Relaxed structures from a DFT study of interstitial Au in AlAs (F-43m)

They can include metastable forms and reference structures, such as a clean host or a free molecule. Learned potentials proposed many of the starting structures, and made any amorphous part.

A periodic cell (Al27As27Au, charge -1), relaxed in r2SCAN:
55
Lattice="-8.5181 0 8.5181 0 8.5181 8.5181 -8.5181 8.5181 0" pbc="T T T"
Al -8.502 5.716 2.796
Al -5.731 2.868 2.903
Al -11.362 8.539 2.867
As -7.068 7.121 4.238
As -4.244 4.289 4.263
As -9.923 9.959 4.257
Al -5.712 0.082 5.68
Al -2.823 2.866 5.68
Al -5.628 5.715 5.675
Al -2.834 8.513 5.679
Al -8.478 8.565 5.652
Al -8.67 3.034 5.837
As -6.966 4.325 7.109
As -4.259 7.142 7.112
As -9.902 7.26 7.08
As -12.763 9.974 7.103
As -7.087 9.959 7.095
As -9.931 12.818 7.103
Au -10.176 4.454 7.362
Al -5.639 2.879 8.515
Al -14.212 5.701 8.511
Al -8.437 5.727 8.538
Al -2.837 5.719 8.528
Al -17.031 8.517 8.519
Al -5.692 8.54 8.533
Al -11.334 8.571 8.508
Al -8.507 11.385 8.514
Al -2.902 11.26 8.584
As -12.744 7.107 9.912
As -15.593 9.959 9.918
As -9.927 9.972 9.937
As -7.089 12.808 9.932
As -9.943 15.664 9.95
As -7.101 7.167 9.986
As -4.333 9.933 10.023
As -12.778 12.825 9.951
As -9.923 4.256 10.081
Al -14.163 8.529 11.331
Al -11.344 11.392 11.327
Al -11.345 5.703 11.383
Al -5.673 5.72 11.37
Al -8.504 8.603 11.409
Al -16.996 11.349 11.379
As -9.936 12.839 12.646
As -9.925 7.132 12.775
As -12.753 9.957 12.761
As -15.6 12.803 12.77
As -12.805 15.677 12.802
As -7.179 10.061 12.875
Al -11.352 14.234 14.132
Al -8.504 5.708 14.193
Al -14.212 11.348 14.167
As -9.965 9.852 15.646
As -12.909 12.771 15.608
As -15.607 15.651 15.613

A periodic cell (Al64As64Au, charge +1), relaxed in r2SCAN:
129
Lattice="-11.3574 0 11.3574 0 11.3574 11.3574 -11.3574 11.3574 0" pbc="T T T"
Al -5.56 5.556 0.05
Al -8.519 8.532 0.06
Al -5.661 2.826 2.835
Al -8.506 5.674 2.844
Al -2.832 5.659 2.833
Al -11.356 8.519 2.847
Al -5.674 8.508 2.845
Al -8.517 11.363 2.849
As -12.768 12.765 4.248
As -4.253 4.252 4.253
As -7.094 7.095 4.259
As -9.931 9.936 4.259
Al -5.571 0.032 5.571
Al -0.045 5.559 5.564
Al -8.507 2.845 5.673
Al -2.834 2.827 5.661
Al -11.348 5.677 5.676
Al -5.673 5.673 5.672
Al -14.168 8.517 5.682
Al -8.514 8.514 5.679
Al -2.846 8.509 5.673
Al -5.677 11.35 5.676
Al -11.35 11.351 5.675
Al -8.517 14.168 5.678
As -7.093 4.26 7.092
As -9.935 7.098 7.096
As -4.259 7.095 7.092
As -12.769 9.944 7.103
As -7.096 9.937 7.095
As -15.606 12.777 7.089
As -9.941 12.771 7.102
As -12.781 15.6 7.088
Al -8.532 0.061 8.526
Al -11.362 2.849 8.517
Al -5.674 2.844 8.506
Al -14.17 5.682 8.517
Al -8.514 5.68 8.513
Al -2.844 5.674 8.505
Al -11.351 8.517 8.517
Al -5.68 8.514 8.513
Al -0.061 8.536 8.518
Al -14.173 11.377 8.512
Al -8.517 11.35 8.516
Al -2.85 11.364 8.515
Al -11.369 14.18 8.51
Al -5.679 14.168 8.516
Al -16.887 8.578 8.587
Al -8.567 16.886 8.57
As -9.935 4.263 9.931
As -12.772 7.106 9.942
As -7.097 7.098 9.934
As -9.937 9.938 9.935
As -4.261 9.938 9.929
As -18.45 12.801 9.942
As -12.777 12.787 9.945
As -7.104 12.772 9.939
As -15.613 15.615 9.928
As -12.796 18.454 9.937
As -15.569 10.011 10.002
As -9.999 15.585 9.996
Al -5.677 5.677 11.347
Al -8.518 8.517 11.349
Al -5.676 11.351 11.349
Al -8.52 2.849 11.358
Al -11.352 5.676 11.35
Al -14.178 8.515 11.372
Al -2.849 8.52 11.353
Al -17.05 11.397 11.392
Al -11.354 11.358 11.352
Al -14.2 14.208 11.362
Al -8.511 14.181 11.367
Al -2.808 14.164 11.354
Al -11.391 17.061 11.388
As -12.767 4.25 12.767
As -15.601 7.092 12.781
As -9.945 7.106 12.769
As -7.105 9.945 12.767
As -18.445 9.951 12.802
As -12.782 9.955 12.777
As -21.285 12.757 12.756
As -15.619 12.807 12.797
As -9.949 12.788 12.774
As -4.249 12.765 12.767
As -18.454 15.622 12.769
As -12.798 15.63 12.795
As -7.09 15.599 12.782
As -15.621 18.457 12.768
As -9.94 18.452 12.796
As -12.755 21.282 12.754
Al -8.519 5.683 14.168
Al -11.376 8.516 14.174
Al -5.684 8.518 14.167
Al -14.204 11.368 14.201
Al -8.514 11.379 14.171
Al -22.711 14.164 14.165
Al -17.044 14.221 14.214
Al -11.365 14.209 14.198
Al -14.215 17.051 14.212
Al -14.166 22.705 14.165
As -12.78 7.092 15.602
As -15.613 9.934 15.612
As -10.008 10.014 15.561
As -18.449 12.776 15.618
As -12.802 12.808 15.615
As -7.09 12.776 15.605
As -21.264 15.571 15.57
As -9.93 15.615 15.612
As -15.647 15.654 15.642
As -18.473 18.474 15.592
As -12.77 18.455 15.618
As -15.573 21.261 15.572
Al -8.591 8.585 16.884
Al -11.395 11.398 17.045
Al -14.218 14.222 17.04
Al -17.067 17.074 17.063
As -12.804 9.954 18.443
As -15.619 12.777 18.447
As -9.947 12.803 18.445
As -21.482 18.436 18.363
As -18.421 21.464 18.4
As -18.462 15.59 18.461
As -12.773 15.622 18.45
As -15.594 18.471 18.469
Au -19.212 19.185 19.22
As -12.757 12.758 21.285
As -15.57 15.571 21.264
As -21.267 21.267 21.267
As -18.369 18.422 21.486
Al -22.693 22.692 22.692

A periodic cell (Al64As64Au, charge -1), relaxed in r2SCAN:
129
Lattice="-11.3574 0 11.3574 0 11.3574 11.3574 -11.3574 11.3574 0" pbc="T T T"
Al -5.671 5.665 0.039
Al -8.531 8.525 0.047
Al -5.678 8.516 2.839
Al -14.196 11.354 2.841
As -4.254 4.253 4.255
As -7.098 7.096 4.26
As -9.94 9.94 4.256
As -12.775 12.778 4.257
Al -5.665 0.04 5.668
Al -5.675 5.672 5.677
Al -0.037 5.665 5.674
Al -14.147 8.527 5.665
Al -8.52 8.518 5.677
Al -2.837 8.517 5.679
Al -11.359 11.359 5.682
Al -5.677 11.358 5.679
Al -14.192 14.191 5.683
Al -8.527 14.152 5.67
As -7.098 4.256 7.099
As -9.937 7.096 7.099
As -4.258 7.096 7.1
As -7.098 9.938 7.1
As -12.765 9.951 7.102
As -15.602 12.786 7.101
As -9.951 12.765 7.102
As -12.787 15.602 7.102
Al -8.525 0.038 8.528
Al -14.158 5.669 8.523
Al -8.52 5.673 8.521
Al -17.029 8.523 8.521
Al -11.358 8.517 8.519
Al -5.675 8.519 8.522
Al -0.044 8.525 8.534
Al -14.195 11.355 8.521
Al -8.519 11.358 8.52
Al -17.034 14.191 8.52
Al -11.367 14.183 8.522
Al -5.668 14.153 8.53
Al -14.194 17.032 8.521
Al -8.549 17.003 8.553
As -9.941 4.255 9.943
As -12.768 7.1 9.949
As -7.097 7.097 9.938
As -15.608 9.946 9.947
As -9.938 9.938 9.94
As -4.255 9.941 9.943
As -12.78 12.77 9.941
As -15.613 15.612 9.941
As -18.452 12.786 9.951
As -7.1 12.766 9.952
As -9.967 15.588 9.967
As -12.789 18.452 9.954
Al -11.358 5.681 11.36
Al -14.197 8.516 11.359
Al -8.518 8.517 11.36
Al -22.711 11.354 11.356
Al -17.035 11.356 11.361
Al -11.361 11.354 11.363
Al -5.68 11.359 11.362
Al -19.87 14.192 11.361
Al -14.195 14.187 11.363
Al -8.52 14.184 11.368
Al -17.033 17.033 11.361
Al -11.369 17.03 11.371
Al -14.191 19.87 11.363
As -12.776 4.258 12.778
As -15.605 7.099 12.787
As -9.947 7.1 12.77
As -18.453 9.949 12.789
As -12.778 9.931 12.779
As -7.1 9.95 12.767
As -21.296 12.778 12.778
As -15.617 12.772 12.779
As -9.939 12.771 12.781
As -4.255 12.778 12.777
As -18.452 15.603 12.768
As -12.78 15.608 12.781
As -7.101 15.602 12.788
As -15.6 18.451 12.765
As -9.953 18.451 12.79
As -12.775 21.299 12.777
Al -14.194 5.68 14.196
Al -8.521 5.668 14.16
Al -11.358 8.515 14.198
Al -5.662 8.527 14.151
Al -19.872 11.358 14.195
Al -14.193 11.355 14.195
Al -8.518 11.355 14.197
Al -22.709 14.199 14.201
Al -17.033 14.189 14.194
Al -11.36 14.187 14.197
Al -5.681 14.191 14.194
Al -14.191 17.03 14.193
Al -8.519 17.032 14.196
Al -11.361 19.87 14.193
As -18.446 18.46 15.482
As -12.785 7.098 15.608
As -15.615 9.938 15.616
As -9.948 9.947 15.609
As -18.453 12.766 15.605
As -12.777 12.773 15.619
As -7.1 12.786 15.604
As -21.29 15.619 15.62
As -15.6 15.6 15.602
As -9.94 15.612 15.615
As -12.764 18.451 15.601
As -15.614 21.293 15.617
Al -8.521 8.527 17.027
Al -11.36 11.357 17.037
Al -14.192 14.19 17.035
Al -8.519 14.191 17.036
Al -17.02 17.026 17.022
Al -11.359 17.033 17.035
As -15.482 18.46 18.448
As -12.787 9.949 18.455
As -15.603 12.766 18.455
As -9.949 12.785 18.454
As -18.458 15.483 18.459
As -12.766 15.602 18.453
Au -18.477 18.424 18.473
As -21.428 18.454 18.466
As -18.452 21.43 18.454
Al -14.193 11.358 19.874
Al -11.359 14.192 19.872
As -12.776 12.778 21.298
As -15.618 15.619 21.292
As -21.293 21.293 21.295
As -18.464 18.454 21.431
Al -14.199 14.199 22.711

A periodic cell (Al64As64Au, net moment 1 μB), relaxed in r2SCAN:
129
Lattice="-11.3574 0 11.3574 0 11.3574 11.3574 -11.3574 11.3574 0" pbc="T T T"
Al -5.621 5.616 0.034
Al -8.523 8.519 0.029
Al -8.512 5.673 2.839
Al -2.832 5.664 2.833
Al -11.354 8.512 2.84
Al -5.675 8.51 2.84
Al -8.515 11.352 2.842
As -12.769 12.768 4.248
As -4.252 4.248 4.252
As -7.094 7.093 4.257
As -9.937 9.936 4.262
Al -5.622 0.029 5.623
Al -0.033 5.616 5.622
Al -8.512 2.836 5.674
Al -11.356 5.676 5.678
Al -5.671 5.669 5.672
Al -14.153 8.522 5.67
Al -8.515 8.513 5.677
Al -2.839 8.51 5.675
Al -11.356 11.354 5.681
Al -5.678 11.355 5.679
Al -14.188 14.184 5.67
Al -8.524 14.152 5.672
As -7.093 4.255 7.094
As -9.936 7.096 7.097
As -4.257 7.093 7.094
As -12.769 9.947 7.106
As -7.097 9.935 7.097
As -15.603 12.781 7.092
As -9.948 12.767 7.106
As -12.784 15.6 7.092
Al -8.522 0.025 8.522
Al -11.354 2.839 8.515
Al -14.157 5.669 8.523
Al -8.514 5.675 8.514
Al -2.838 5.672 8.513
Al -11.353 8.516 8.518
Al -5.677 8.513 8.515
Al -0.028 8.519 8.523
Al -14.183 11.373 8.518
Al -8.518 11.351 8.518
Al -2.841 11.352 8.515
Al -17.031 14.193 8.512
Al -11.379 14.177 8.518
Al -5.672 14.153 8.525
Al -16.908 8.572 8.574
Al -8.582 16.896 8.582
As -9.936 4.262 9.936
As -12.77 7.105 9.947
As -7.097 7.096 9.936
As -9.941 9.939 9.94
As -4.262 9.936 9.937
As -18.453 12.786 9.941
As -7.106 12.768 9.948
As -15.616 15.615 9.934
As -12.788 18.453 9.941
As -15.576 9.999 10.001
As -12.786 12.781 9.954
As -10.007 15.57 10.007
Al -8.514 2.839 11.354
Al -11.355 5.678 11.355
Al -5.677 5.676 11.356
Al -14.184 8.513 11.376
Al -8.518 8.516 11.352
Al -2.84 8.513 11.355
Al -17.048 11.389 11.392
Al -11.361 11.356 11.361
Al -5.681 11.354 11.356
Al -14.206 14.203 11.373
Al -8.517 14.177 11.379
Al -11.394 17.048 11.395
As -12.769 4.249 12.769
As -15.603 7.09 12.785
As -9.947 7.105 12.77
As -18.454 9.939 12.788
As -12.785 9.95 12.785
As -7.107 9.947 12.769
As -21.284 12.762 12.762
As -15.627 12.804 12.806
As -9.953 12.781 12.786
As -4.249 12.768 12.769
As -18.452 15.608 12.768
As -12.806 15.626 12.806
As -7.092 15.6 12.785
As -15.608 18.452 12.767
As -9.941 18.453 12.788
As -12.761 21.284 12.761
Al -8.523 5.668 14.157
Al -11.376 8.513 14.184
Al -5.67 8.522 14.154
Al -14.206 11.369 14.206
Al -8.517 11.373 14.184
Al -22.706 14.176 14.178
Al -17.033 14.233 14.235
Al -11.372 14.203 14.206
Al -5.669 14.184 14.189
Al -14.234 17.033 14.234
Al -14.176 22.704 14.177
As -18.478 18.481 15.522
As -12.784 7.089 15.604
As -15.617 9.934 15.617
As -10.001 9.999 15.576
As -18.452 12.768 15.608
As -12.806 12.805 15.627
As -7.091 12.781 15.603
As -21.277 15.591 15.593
As -9.934 15.615 15.616
As -12.767 18.452 15.608
As -15.591 21.277 15.592
As -15.688 15.69 15.687
Al -8.573 8.571 16.908
Al -11.392 11.389 17.048
Al -14.235 14.234 17.033
Al -17.146 17.145 17.145
As -21.428 18.426 18.423
As -18.427 21.421 18.426
As -12.788 9.94 18.454
As -15.608 12.768 18.452
As -9.941 12.786 18.453
As -18.482 15.523 18.482
As -12.768 15.608 18.452
As -15.523 18.481 18.477
Au -18.785 18.763 18.788
As -12.763 12.762 21.284
As -15.593 15.591 21.277
As -21.278 21.276 21.278
As -18.423 18.425 21.429
Al -14.178 14.176 22.707
Al -22.699 22.698 22.699

A periodic cell (Al64As64Au, charge +1), relaxed in r2SCAN with forces of up to 0.14 eV/Å left:
129
Lattice="-11.3574 0 11.3574 0 11.3574 11.3574 -11.3574 11.3574 0" pbc="T T T"
Al -0.025 2.879 2.858
As -4.486 4.312 4.083
As -7.134 7.133 4.24
As -9.938 9.941 4.246
As -12.766 12.738 4.252
Au -2.303 4.955 5.115
Al -11.357 5.679 5.676
Al -5.747 5.716 5.664
Al -8.533 8.534 5.675
Al -11.35 11.323 5.678
Al -14.191 14.009 5.753
As -7.113 4.266 7.09
As -9.938 7.104 7.09
As -4.231 7.075 7.071
As -12.78 9.934 7.099
As -7.08 9.921 7.09
As -9.892 12.731 7.072
As -15.678 12.752 7.15
As -12.642 15.614 7.312
Al -8.521 0.017 8.522
Al -5.708 2.878 8.543
Al -14.196 5.683 8.513
Al -8.526 5.686 8.513
Al -17.032 8.522 8.515
Al -11.354 8.514 8.513
Al -5.659 8.499 8.5
Al -0.007 8.556 8.548
Al -14.189 11.345 8.523
Al -8.485 11.325 8.52
Al -11.233 14.063 8.585
Al -14.192 17.057 8.584
As -9.946 4.268 9.926
As -12.784 7.112 9.931
As -7.081 7.09 9.917
As -9.93 9.928 9.932
As -4.25 9.92 9.921
As -15.627 9.961 9.928
As -18.474 12.803 9.948
As -12.773 12.757 9.949
As -7.088 12.77 9.932
As -9.92 15.61 9.946
As -15.616 15.619 9.955
As -12.763 18.477 9.965
Al -11.365 5.684 11.334
Al -8.493 8.508 11.333
Al -14.197 8.553 11.325
Al -5.677 11.324 11.33
Al -11.362 0.022 11.371
Al -8.537 2.863 11.367
Al -5.681 5.682 11.366
Al -19.878 8.53 11.358
Al -11.339 11.346 11.361
Al -17.044 11.38 11.353
Al -14.188 14.196 11.364
Al -8.507 14.182 11.357
Al -11.352 17.028 11.364
Al -14.195 19.882 11.369
As -9.904 7.072 12.741
As -15.677 7.187 12.713
As -4.225 12.727 12.735
As -12.795 4.284 12.763
As -12.774 9.94 12.771
As -7.093 9.925 12.77
As -18.477 9.975 12.769
As -21.321 12.817 12.795
As -15.61 12.78 12.775
As -9.931 12.775 12.774
As -18.451 15.618 12.782
As -12.773 15.616 12.777
As -7.096 15.609 12.769
As -15.611 18.455 12.777
As -9.931 18.454 12.769
As -12.765 21.291 12.777
Al -14.268 5.759 14.051
Al -11.268 8.544 14.104
Al -5.729 14.057 14.089
Al -17.069 8.564 14.198
Al -8.521 11.341 14.181
Al -19.894 11.385 14.195
Al -14.188 11.368 14.197
Al -17.029 14.199 14.197
Al -11.351 14.196 14.193
Al -19.856 17.037 14.201
Al -14.194 17.034 14.198
Al -8.523 17.03 14.191
Al -17.034 19.865 14.194
Al -11.352 19.866 14.194
Al -14.194 22.677 14.194
As -12.751 7.228 15.58
As -9.934 9.933 15.611
As -15.628 9.966 15.61
As -18.456 12.786 15.613
As -12.775 12.788 15.614
As -7.112 12.752 15.616
As -21.284 15.634 15.63
As -15.616 15.621 15.617
As -9.936 15.617 15.613
As -18.454 18.462 15.623
As -12.775 18.455 15.613
As -15.618 21.284 15.618
Al -8.497 8.538 17.036
Al -14.207 8.581 17.045
Al -5.688 11.334 17.025
Al -17.042 11.372 17.039
Al -11.358 11.364 17.025
Al -19.855 14.204 17.036
Al -14.196 14.204 17.036
Al -8.525 14.196 17.028
Al -17.033 17.038 17.038
Al -14.194 19.866 17.035
Al -22.592 17.094 17.095
As -9.939 12.777 18.446
As -12.771 9.963 18.465
As -15.615 12.785 18.454
As -18.453 15.623 18.461
As -12.775 15.623 18.454
As -21.252 18.522 18.51
As -15.617 18.459 18.456
As -18.455 21.309 18.465
Al -14.2 11.369 19.879
Al -17.032 14.197 19.874
Al -11.358 14.198 19.867
Al -19.858 17.036 19.888
As -12.776 12.785 21.292
As -15.619 15.625 21.291
As -18.456 18.471 21.295
As -21.293 21.326 21.311
Al -14.195 14.205 22.695
Al -17.047 17.036 22.698

A periodic cell (Al27As27Au, charge +1), relaxed in r2SCAN with forces of up to 0.16 eV/Å left:
55
Lattice="-8.5181 0 8.5181 0 8.5181 8.5181 -8.5181 8.5181 0" pbc="T T T"
As -4.258 4.363 4.114
As -7.177 7.16 4.186
As -9.916 9.889 4.213
Al -5.758 5.845 5.601
Al -11.328 5.686 5.725
Al -14.174 8.476 5.708
Al -8.512 8.536 5.706
Al -11.195 11.293 5.66
Au -4.89 3.603 6.457
As -7.237 4.35 7.11
As -9.895 7.107 7.142
As -4.275 7.128 7.085
As -7.083 9.947 7.109
As -9.893 12.772 7.109
As -12.7 9.773 7.189
Al -11.327 2.87 8.55
Al -2.887 5.637 8.476
Al -5.654 8.547 8.531
Al -0.028 8.484 8.509
Al -8.481 11.362 8.536
Al -14.154 5.686 8.551
Al -8.489 5.775 8.647
Al -11.221 8.491 8.656
Al -14.224 11.291 8.679
As -4.237 9.96 9.944
As -7.087 12.798 9.94
As -9.986 15.583 9.895
As -9.895 4.284 9.978
As -12.734 7.107 9.982
As -7.027 7.152 10.015
As -15.666 9.888 9.967
As -9.861 9.973 10.018
As -12.773 12.768 9.983
Al -2.855 8.485 11.333
Al -5.679 11.363 11.332
Al -8.555 14.189 11.323
Al -11.226 5.774 11.384
Al -14.172 8.532 11.367
Al -8.441 8.561 11.438
Al -17.013 11.368 11.384
Al -11.343 11.362 11.397
Al -14.165 14.193 11.41
As -12.77 9.945 12.795
As -7.026 9.985 12.85
As -15.592 12.772 12.803
As -9.938 12.797 12.793
As -12.741 15.611 12.809
As -9.863 7.151 12.851
Al -11.347 8.546 14.223
Al -14.17 11.364 14.226
Al -8.545 11.36 14.199
Al -16.985 14.192 14.23
As -9.933 9.957 15.642
As -12.751 12.788 15.646
As -15.59 15.609 15.657

A periodic cell (Al64As64Au, charge -1), relaxed in r2SCAN:
129
Lattice="-11.3574 0 11.3574 0 11.3574 11.3574 -11.3574 11.3574 0" pbc="T T T"
Al -11.352 8.514 2.844
Al -8.517 11.347 2.846
Al -11.356 14.18 2.84
As -7.069 7.105 4.125
As -4.22 4.215 4.221
As -9.933 9.93 4.263
As -12.77 12.76 4.259
Al -5.615 5.647 5.628
Al -5.675 0.002 5.679
Al -14.191 8.518 5.682
Al -8.491 8.524 5.7
Al -11.349 11.348 5.679
Al -14.179 14.177 5.678
Al -8.518 14.192 5.676
As -7.091 4.122 7.102
Au -7.127 6.953 7.077
As -10.066 7.103 7.126
As -4.121 7.101 7.071
As -12.784 9.951 7.1
As -7.096 10.082 7.096
As -15.6 12.766 7.099
As -9.948 12.787 7.095
As -12.763 15.604 7.092
Al -8.516 0.002 8.519
Al -14.191 5.677 8.522
Al -17.03 8.521 8.522
Al -11.403 8.531 8.543
Al -5.717 8.492 8.474
Al -2.848 11.343 8.521
Al -14.19 11.36 8.518
Al -8.523 11.402 8.528
Al -17.016 14.157 8.535
Al -11.357 14.195 8.514
Al -5.673 14.193 8.52
Al -14.157 17.032 8.514
Al -8.517 17.033 8.518
Al -8.569 5.638 8.584
As -15.608 9.942 9.944
As -9.935 9.945 9.943
As -4.274 9.917 9.918
As -12.776 12.785 9.94
As -15.615 15.629 9.935
As -9.937 15.616 9.939
As -12.766 18.46 9.944
As -9.978 4.211 9.977
As -12.786 7.094 9.958
As -18.452 12.766 9.95
As -7.092 12.788 9.951
As -7.12 7.097 10.072
Al -2.847 8.518 11.346
Al -5.673 11.343 11.345
Al -17.03 5.677 11.36
Al -11.371 5.669 11.374
Al -19.871 8.52 11.36
Al -14.187 8.515 11.364
Al -8.534 8.529 11.408
Al -17.034 11.361 11.362
Al -11.352 11.366 11.359
Al -19.874 14.175 11.374
Al -14.195 14.209 11.355
Al -8.509 14.195 11.36
Al -2.838 14.179 11.357
Al -17.034 17.029 11.395
Al -11.354 17.043 11.357
Al -11.362 22.705 11.362
As -12.776 4.238 12.777
As -15.593 7.094 12.764
As -9.955 7.094 12.79
As -12.772 9.948 12.776
As -18.452 9.952 12.767
As -7.094 9.952 12.788
As -21.294 12.76 12.783
As -15.61 12.784 12.775
As -9.934 12.787 12.781
As -4.258 12.759 12.769
As -18.459 15.602 12.787
As -12.772 15.625 12.778
As -7.091 15.605 12.768
As -15.605 18.459 12.785
As -9.941 18.459 12.77
As -12.777 21.279 12.775
Al -17.008 8.532 14.147
Al -14.179 5.669 14.182
Al -8.519 5.677 14.194
Al -11.36 8.516 14.191
Al -5.677 8.518 14.195
Al -14.189 11.366 14.196
Al -8.512 11.361 14.193
Al -17.037 14.194 14.194
Al -11.348 14.21 14.202
Al -5.676 14.176 14.18
Al -14.194 17.042 14.198
Al -8.511 17.033 14.164
Al -14.191 22.705 14.191
As -12.762 7.094 15.596
As -15.607 9.947 15.614
As -9.938 9.942 15.611
As -18.456 12.787 15.602
As -12.769 12.788 15.616
As -7.095 12.768 15.605
As -21.297 15.612 15.611
As -15.612 15.614 15.614
As -9.928 15.63 15.623
As -18.454 18.456 15.617
As -12.782 18.457 15.611
As -15.614 21.294 15.617
Al -11.356 5.677 17.031
Al -14.143 8.53 17.015
Al -8.519 8.52 17.033
Al -17.023 11.402 17.027
Al -11.358 11.361 17.037
Al -14.191 14.195 17.042
Al -8.526 14.16 17.025
Al -17.032 17.032 17.035
Al -11.387 17.031 17.041
As -12.764 9.953 18.455
As -15.6 12.787 18.459
As -9.946 12.767 18.454
As -18.454 15.612 18.456
As -12.784 15.604 18.461
As -21.294 18.456 18.454
As -15.614 18.456 18.458
As -18.453 21.296 18.456
Al -11.357 8.52 19.874
Al -11.373 14.173 19.875
As -12.784 12.759 21.295
As -15.61 15.614 21.299
As -18.452 18.456 21.295
As -21.292 21.296 21.296

A periodic cell (Al64As64Au, charge -1), relaxed in r2SCAN:
129
Lattice="-11.3574 0 11.3574 0 11.3574 11.3574 -11.3574 11.3574 0" pbc="T T T"
Au -1.202 1.54 1.22
Al -2.725 0.12 2.725
Al -8.512 5.68 2.833
Al -5.682 8.509 2.838
Al -2.866 5.725 2.869
Al -8.475 11.323 2.861
Al -11.345 14.221 2.91
As -4.271 4.257 4.272
As -7.102 7.099 4.265
As -9.947 9.931 4.264
As -12.769 12.806 4.397
Al -8.512 2.833 5.679
Al -5.69 5.675 5.69
Al -8.526 8.512 5.685
Al -2.836 8.508 5.685
Al -11.354 11.357 5.717
Al -5.68 11.354 5.682
Al -14.206 14.208 5.731
As -7.109 4.257 7.109
As -9.945 7.092 7.106
As -4.265 7.099 7.102
As -12.778 9.928 7.102
As -7.101 9.935 7.1
As -15.63 12.774 7.106
As -9.921 12.785 7.104
As -12.766 15.635 7.106
Al -8.477 0.002 8.479
Al -5.678 2.834 8.512
Al -14.188 5.693 8.497
Al -8.531 5.669 8.531
Al -2.833 5.68 8.512
Al -11.363 8.518 8.516
Al -5.686 8.511 8.526
Al -2.86 11.321 8.476
Al -14.196 11.357 8.511
Al -8.515 11.363 8.516
Al -11.352 14.199 8.515
As -12.776 7.107 9.928
As -7.107 7.092 9.944
As -15.615 9.935 9.934
As -9.934 9.939 9.934
As -4.266 9.929 9.946
As -18.44 12.775 9.922
As -12.775 12.777 9.933
As -7.103 12.784 9.922
As -15.614 15.619 9.932
As -9.927 15.622 9.928
As -12.765 18.444 9.915
As -9.95 4.247 9.951
Al -17.032 5.681 11.349
Al -19.837 14.195 11.347
Al -14.195 19.827 11.344
Al -11.359 5.708 11.362
Al -14.198 8.513 11.357
Al -8.516 8.518 11.364
Al -17.035 11.353 11.354
Al -11.355 11.356 11.356
Al -5.718 11.354 11.355
Al -14.195 14.197 11.354
Al -8.514 14.199 11.354
Al -2.9 14.208 11.354
Al -17.033 17.036 11.36
Al -11.35 17.036 11.351
As -12.75 21.162 12.746
As -12.797 4.397 12.802
As -15.631 7.108 12.776
As -9.926 7.107 12.777
As -18.441 9.919 12.773
As -12.776 9.936 12.777
As -7.103 9.926 12.779
As -21.147 12.754 12.78
As -15.615 12.774 12.776
As -9.932 12.777 12.776
As -4.398 12.801 12.77
As -18.442 15.624 12.773
As -12.774 15.619 12.774
As -7.105 15.634 12.768
As -15.624 18.449 12.775
As -9.915 18.445 12.766
Al -8.492 5.697 14.189
Al -11.356 8.513 14.198
Al -14.199 11.35 14.2
Al -8.51 11.356 14.197
Al -17.036 14.194 14.196
Al -11.353 14.196 14.196
Al -5.729 14.206 14.207
Al -14.194 17.041 14.194
Al -11.345 19.83 14.194
Al -16.998 19.907 14.202
As -15.55 21.358 15.549
As -12.774 7.108 15.633
As -15.619 9.929 15.622
As -9.933 9.934 15.616
As -18.443 12.772 15.626
As -12.775 12.774 15.615
As -7.106 12.774 15.63
As -21.254 15.65 15.631
As -15.612 15.615 15.613
As -9.932 15.618 15.614
As -12.775 18.449 15.623
As -18.427 18.473 15.6
Al -11.353 11.352 17.036
Al -19.862 14.197 17.036
Al -14.195 14.193 17.037
Al -22.704 17.041 17.037
Al -17.025 17.047 17.028
Al -11.36 17.036 17.033
Al -19.851 19.874 17.023
Al -14.201 19.908 16.998
Al -16.998 22.704 16.998
As -12.772 9.918 18.442
As -15.625 12.772 18.445
As -9.922 12.774 18.441
As -18.44 15.617 18.444
As -12.773 15.622 18.443
As -21.273 18.453 18.438
As -15.596 18.471 18.43
As -18.424 21.297 18.426
Al -11.347 14.193 19.839
Al -22.703 19.852 19.847
Al -17.031 14.196 19.867
Al -19.859 17.034 19.862
Al -17.021 19.873 19.853
As -12.779 12.75 21.149
As -21.222 21.243 21.224
As -15.624 15.643 21.263
As -18.435 18.451 21.276
Al -22.649 22.597 22.646
Al -19.845 19.852 22.705

A periodic cell (Al27As27Au, charge -1), relaxed in r2SCAN with forces of up to 0.12 eV/Å left:
55
Lattice="-8.5181 0 8.5181 0 8.5181 8.5181 -8.5181 8.5181 0" pbc="T T T"
Al -5.731 5.721 0.05
Al -8.512 8.497 0.046
Al -2.829 2.881 0.098
Al -5.731 8.505 2.83
Al -2.859 0.026 2.879
Al -5.701 2.866 2.888
As -4.265 4.297 4.253
As -7.135 7.11 4.285
As -9.947 9.981 4.256
Al -2.811 8.428 5.631
Al -5.701 0.02 5.692
Al -8.513 2.854 5.695
Al -2.856 2.872 5.679
Al -11.383 5.732 5.701
Al -5.699 5.663 5.683
Al -8.565 8.552 5.689
Al -5.787 11.407 5.665
Au -3.992 10.21 6.812
As -7.124 4.288 7.11
As -4.249 7.006 7.063
As -9.955 7.135 7.106
As -12.799 9.972 7.104
As -7.244 10.003 7.094
As -9.949 12.821 7.085
Al -5.498 8.743 8.326
Al -5.707 2.864 8.53
Al -2.86 5.673 8.516
Al -8.482 5.768 8.532
Al -11.386 8.54 8.525
Al -8.585 11.39 8.527
As -7.015 7.243 9.835
As -9.901 4.331 9.94
As -9.968 9.967 9.938
As -12.806 12.815 9.941
As -12.802 7.12 9.955
As -15.645 9.959 9.957
As -7.141 12.787 9.969
As -9.975 15.625 9.962
As -4.255 9.999 10.069
Al -11.36 5.703 11.347
Al -5.704 5.774 11.305
Al -8.477 8.545 11.294
Al -11.385 11.384 11.332
Al -8.525 2.878 11.367
Al -8.563 14.197 11.392
As -12.805 9.938 12.632
As -9.884 7.111 12.705
As -15.619 12.855 12.74
As -7.117 9.96 12.789
As -9.984 12.778 12.812
As -12.795 15.645 12.789
Al -8.523 5.71 14.185
As -9.812 9.927 15.644
As -15.637 15.628 15.632
As -12.812 12.948 15.658
